Relaxed structures: Ba2ZrTiO6

Hydrostatic pressure was applied to Ba2ZrTiO6. The atoms and the lattice relaxed at each pressure.

Ba2ZrTiO6 (P4/mmm), at 4 GPa, relaxed in LDA (VASP):
{"group": "P4/mmm", "cell": {"a": 4.036, "c": 8.004}, "sites": [["Ba", "2g", 0, 0, 0.2602], ["O", "2e", 0, 0.5, 0.5], ["O", "2f", 0, 0.5, 0], ["O", "2h", 0.5, 0.5, 0.2616], ["Ti", "1d", 0.5, 0.5, 0.5], ["Zr", "1c", 0.5, 0.5, 0]]}

Ba2ZrTiO6 (P4/mmm), at 8 GPa, relaxed in LDA (VASP):
{"group": "P4/mmm", "cell": {"a": 4.01, "c": 7.953}, "sites": [["Ba", "2g", 0, 0, 0.2599], ["O", "2e", 0, 0.5, 0.5], ["O", "2f", 0, 0.5, 0], ["O", "2h", 0.5, 0.5, 0.2615], ["Ti", "1d", 0.5, 0.5, 0.5], ["Zr", "1c", 0.5, 0.5, 0]]}

Ba2ZrTiO6 (P4/mmm), at 16 GPa, relaxed in LDA (VASP):
{"group": "P4/mmm", "cell": {"a": 3.964, "c": 7.864}, "sites": [["Ba", "2g", 0, 0, 0.2592], ["O", "2e", 0, 0.5, 0.5], ["O", "2f", 0, 0.5, 0], ["O", "2h", 0.5, 0.5, 0.2612], ["Ti", "1d", 0.5, 0.5, 0.5], ["Zr", "1c", 0.5, 0.5, 0]]}
